Relaxed structures: GaAl4Sb5

Films of GaAl4Sb5 with (11-20) faces were cut to different thicknesses. Each has the bulk's composition, and bare surfaces. Indices refer to the conventional cell of the ordered crystal (R3m). On the cubic axes of the simpler crystal in which Al and Ga aren't told apart, (11-20) is of the type {110}. The in-plane lattice was held at the bulk's, and all atoms relaxed.

The (11-20) surface of GaAl4Sb5 (R3m), 4.4 Å film, relaxed in PBEsol (VASP):
20
Lattice="17.9335 0 0 -1.0587 7.4726 0 0 0 15.1787" pbc="T T F"
Sb 16.687 1.344 6.202
Sb 9.326 2.782 6.207
Sb 1.942 4.299 6.238
Sb 12.48 5.797 6.199
Sb 5.095 7.258 6.21
Al 14.412 0.568 7.341
Al 7.043 2.024 7.342
Al 10.203 5.028 7.337
Ga 2.802 6.553 7.312
Al -0.364 3.578 7.355
Al 10.733 1.292 7.841
Al 13.882 4.304 7.838
Al 6.513 5.76 7.836
Al -0.894 7.315 7.824
Ga 3.331 2.816 7.867
Sb 2.471 0.563 8.941
Sb 13.01 2.061 8.98
Sb 5.625 3.521 8.968
Sb 16.157 5.08 8.977
Sb 8.796 6.519 8.972

The (11-20) surface of GaAl4Sb5 (R3m), 6.5 Å film, relaxed in PBEsol (VASP):
30
Lattice="17.9335 0 0 -1.0587 7.4726 0 0 0 17.3574" pbc="T T F"
Sb 16.912 1.09 6.229
Sb 9.519 2.583 6.234
Sb 12.688 5.572 6.235
Sb 5.28 7.077 6.237
Sb 2.155 4.083 6.254
Al 14.424 0.558 6.984
Al 7.028 2.059 6.993
Al -0.348 3.549 6.978
Al 10.197 5.039 6.986
Ga 2.798 6.55 6.961
Al 17.703 0.247 8.679
Sb 2.459 0.549 8.679
Al 10.321 1.737 8.679
Sb 13.008 2.059 8.679
Ga 2.934 3.198 8.679
Sb 5.607 3.563 8.679
Al 13.489 4.723 8.679
Sb 16.177 5.05 8.679
Al 6.089 6.23 8.679
Sb 8.779 6.544 8.679
Al 14.424 0.558 10.373
Al 7.028 2.059 10.365
Al -0.348 3.549 10.38
Al 10.197 5.039 10.372
Ga 2.798 6.55 10.396
Sb 16.912 1.09 11.128
Sb 9.519 2.583 11.123
Sb 2.155 4.083 11.103
Sb 12.688 5.572 11.122
Sb 5.28 7.077 11.12

The (11-20) surface of GaAl4Sb5 (R3m), 8.7 Å film, relaxed in PBEsol (VASP):
40
Lattice="17.9335 0 0 -1.0587 7.4726 0 0 0 19.5361" pbc="T T F"
Sb 16.903 1.103 6.182
Sb 9.514 2.59 6.192
Sb 2.16 4.082 6.242
Sb 12.686 5.581 6.189
Sb 5.276 7.079 6.189
Al 14.48 0.498 7.098
Al 7.086 1.99 7.106
Al -0.288 3.487 7.103
Al 10.261 4.976 7.098
Ga 2.853 6.497 7.068
Al 17.796 0.154 8.524
Al 10.404 1.64 8.533
Al 13.573 4.631 8.532
Al 6.178 6.126 8.528
Ga 3.036 3.105 8.569
Sb 2.521 0.489 8.754
Sb 13.062 1.998 8.761
Sb 5.673 3.493 8.768
Sb 16.231 4.992 8.764
Sb 8.838 6.478 8.756
Sb 16.76 1.256 10.772
Sb 9.367 2.742 10.781
Sb 1.992 4.226 10.783
Sb 12.532 5.734 10.775
Sb 5.143 7.23 10.768
Al 14.103 0.895 11.004
Al 6.707 2.39 11.008
Al 17.266 3.89 11.012
Al 9.875 5.376 11.003
Ga 2.507 6.841 10.968
Al 10.79 1.24 12.438
Al 13.951 4.234 12.438
Al 6.557 5.726 12.43
Al -0.818 7.223 12.434
Ga 3.383 2.76 12.468
Sb 2.69 0.346 13.295
Sb 13.216 1.844 13.347
Sb 5.805 3.343 13.347
Sb 8.984 6.326 13.344
Sb 16.374 4.84 13.354
